Relaxed structures: MgZrNi2

The outermost plane of Mg on both faces of a (010) film of MgZrNi2 was replaced by Zn, Cd or In. The film has 24 atoms in its cell. They relaxed, at the in-plane lattice that an earlier step gave it.

A (010) film of MgZrNi2, about 10 Å thick (on the ordered crystal's own axes), relaxed in PBEsol:
24
Lattice="9.4321 0 0 0 3.9223 0 0 0 21.4064" pbc="T T F"
Mg 4.627 0 6.486
Ni 1.995 0 6.57
Ni 0.639 1.961 6.58
Zr 7.577 1.961 6.642
Ni 5.426 1.961 8.042
Ni 6.828 0 8.053
Zr 2.688 1.961 8.147
Mg 0.026 0 8.232
Mg 4.738 0 9.793
Ni 2.089 0 9.889
Ni 0.706 1.961 9.919
Zr 7.462 1.961 9.856
Ni 6.805 0 11.517
Ni 5.422 1.961 11.487
Mg 0.022 0 11.613
Zr 2.746 1.961 11.551
Mg 4.742 0 13.175
Zr 7.404 1.961 13.259
Ni 2.112 0 13.354
Ni 0.71 1.961 13.365
Ni 6.712 0 14.837
Zr 2.861 1.961 14.764
Ni 5.355 1.961 14.827
Mg 9.343 0 14.921

A (010) film of MgZrNi2, about 10 Å thick (on the ordered crystal's own axes), relaxed in r2SCAN:
24
Lattice="9.4321 0 0 0 3.9223 0 0 0 21.4064" pbc="T T F"
Mg 4.622 0 6.425
Ni 1.982 0 6.484
Ni 0.651 1.961 6.48
Zr 7.586 1.961 6.57
Ni 6.828 0 7.989
Ni 5.429 1.961 7.98
Zr 2.681 1.961 8.099
Mg 0.038 0 8.18
Mg 4.74 0 9.768
Zr 7.466 1.961 9.844
Ni 2.073 0 9.88
Ni 0.707 1.961 9.911
Ni 6.789 0 11.526
Ni 5.423 1.961 11.496
Mg 0.024 0 11.638
Zr 2.75 1.961 11.562
Mg 4.754 0 13.227
Zr 7.397 1.961 13.308
Ni 2.112 0 13.417
Ni 0.713 1.961 13.427
Zr 2.87 1.961 14.837
Ni 6.698 0 14.922
Ni 5.367 1.961 14.927
Mg 9.338 0 14.982

A (010) film of MgZrNi2, about 10 Å thick (on the ordered crystal's own axes), with Zn for the outermost Mg, relaxed in PBEsol:
24
Lattice="9.4321 0 0 0 3.9223 0 0 0 21.4352" pbc="T T F"
Ni 2.09 0 6.574
Ni 0.631 1.961 6.596
Zr 7.55 1.961 6.668
Zn 4.533 0 6.939
Ni 6.822 0 8.073
Zr 2.691 1.961 8.145
Ni 5.423 1.961 8.084
Mg 0.039 0 8.216
Mg 4.741 0 9.849
Ni 2.097 0 9.911
Ni 0.72 1.961 9.918
Zr 7.467 1.961 9.863
Ni 6.813 0 11.524
Ni 5.436 1.961 11.517
Mg 0.024 0 11.587
Zr 2.751 1.961 11.573
Mg 4.755 0 13.219
Zr 7.407 1.961 13.29
Ni 2.106 0 13.362
Ni 0.706 1.961 13.351
Zn 9.249 0 14.496
Zr 2.834 1.961 14.767
Ni 5.347 1.961 14.84
Ni 6.806 0 14.861

A (010) film of MgZrNi2, about 10 Å thick (on the ordered crystal's own axes), with Zn for the outermost Mg, relaxed in r2SCAN:
24
Lattice="9.4321 0 0 0 3.9223 0 0 0 21.4352" pbc="T T F"
Ni 2.087 0 6.492
Ni 0.638 1.961 6.499
Zr 7.549 1.961 6.597
Zn 4.534 0 6.876
Ni 6.822 0 8.017
Ni 5.422 1.961 8.032
Zr 2.685 1.961 8.097
Mg 0.05 0 8.16
Mg 4.742 0 9.824
Zr 7.472 1.961 9.85
Ni 2.08 0 9.9
Ni 0.721 1.961 9.909
Ni 6.796 0 11.535
Ni 5.437 1.961 11.527
Mg 0.026 0 11.611
Zr 2.756 1.961 11.585
Mg 4.766 0 13.275
Zr 7.401 1.961 13.339
Ni 2.106 0 13.419
Ni 0.706 1.961 13.404
Zn 9.25 0 14.559
Zr 2.833 1.961 14.838
Ni 6.803 0 14.943
Ni 5.354 1.961 14.936

A (010) film of MgZrNi2, about 10 Å thick (on the ordered crystal's own axes), with Cd for the outermost Mg, relaxed in PBEsol:
24
Lattice="9.4321 0 0 0 3.9223 0 0 0 21.4352" pbc="T T F"
Ni 1.995 0 6.525
Cd 4.606 0 6.587
Ni 0.598 1.961 6.568
Zr 7.535 1.961 6.662
Ni 6.851 0 8.11
Zr 2.675 1.961 8.109
Ni 5.451 1.961 8.142
Mg 0.032 0 8.22
Mg 4.745 0 9.837
Ni 2.099 0 9.873
Ni 0.729 1.961 9.918
Zr 7.486 1.961 9.896
Zr 2.77 1.961 11.54
Ni 5.445 1.961 11.517
Mg 0.029 0 11.598
Ni 6.815 0 11.562
Mg 4.748 0 13.215
Ni 2.135 0 13.326
Ni 0.735 1.961 13.293
Zr 7.391 1.961 13.326
Cd 9.322 0 14.848
Zr 2.819 1.961 14.773
Ni 6.711 0 14.91
Ni 5.314 1.961 14.867

A (010) film of MgZrNi2, about 10 Å thick (on the ordered crystal's own axes), with Cd for the outermost Mg, relaxed in r2SCAN:
24
Lattice="9.4321 0 0 0 3.9223 0 0 0 21.4352" pbc="T T F"
Ni 1.982 0 6.447
Cd 4.607 0 6.49
Ni 0.606 1.961 6.477
Zr 7.545 1.961 6.586
Ni 6.847 0 8.044
Zr 2.673 1.961 8.065
Ni 5.451 1.961 8.078
Mg 0.039 0 8.17
Mg 4.751 0 9.816
Ni 2.087 0 9.859
Ni 0.73 1.961 9.902
Zr 7.485 1.961 9.881
Ni 5.446 1.961 11.533
Mg 0.035 0 11.619
Ni 6.803 0 11.576
Zr 2.769 1.961 11.554
Mg 4.755 0 13.265
Ni 2.131 0 13.391
Ni 0.735 1.961 13.357
Zr 7.389 1.961 13.37
Zr 2.829 1.961 14.849
Cd 9.323 0 14.945
Ni 6.698 0 14.988
Ni 5.322 1.961 14.958

A (010) film of MgZrNi2, about 10 Å thick (on the ordered crystal's own axes), with In for the outermost Mg, relaxed in PBEsol:
24
Lattice="9.4321 0 0 0 3.9223 0 0 0 21.4352" pbc="T T F"
Ni 2.044 0 6.528
In 4.676 0 6.545
Ni 0.601 1.961 6.542
Zr 7.45 1.961 6.664
Zr 2.681 1.961 8.09
Mg 0.028 0 8.184
Ni 6.855 0 8.166
Ni 5.43 1.961 8.191
Mg 4.735 0 9.848
Ni 2.09 0 9.857
Ni 0.722 1.961 9.914
Zr 7.488 1.961 9.914
Zr 2.772 1.961 11.522
Ni 5.438 1.961 11.521
Mg 0.019 0 11.587
Ni 6.807 0 11.578
Ni 0.714 1.961 13.245
Ni 2.139 0 13.269
Mg 4.744 0 13.251
Zr 7.397 1.961 13.346
Zr 2.734 1.961 14.771
Ni 6.761 0 14.908
In 9.392 0 14.89
Ni 5.317 1.961 14.893

A (010) film of MgZrNi2, about 10 Å thick (on the ordered crystal's own axes), with In for the outermost Mg, relaxed in r2SCAN:
24
Lattice="9.4321 0 0 0 3.9223 0 0 0 21.4352" pbc="T T F"
Ni 2.038 0 6.45
Ni 0.608 1.961 6.45
In 4.683 0 6.473
Zr 7.442 1.961 6.597
Zr 2.678 1.961 8.044
Mg 0.038 0 8.132
Ni 6.858 0 8.12
Ni 5.432 1.961 8.149
Ni 2.074 0 9.847
Mg 4.737 0 9.825
Ni 0.721 1.961 9.91
Zr 7.493 1.961 9.905
Zr 2.777 1.961 11.53
Ni 5.437 1.961 11.525
Mg 0.021 0 11.611
Ni 6.79 0 11.588
Ni 2.142 0 13.315
Mg 4.754 0 13.303
Ni 0.716 1.961 13.286
Zr 7.394 1.961 13.391
Zr 2.726 1.961 14.839
Ni 6.754 0 14.986
In 9.399 0 14.962
Ni 5.324 1.961 14.986
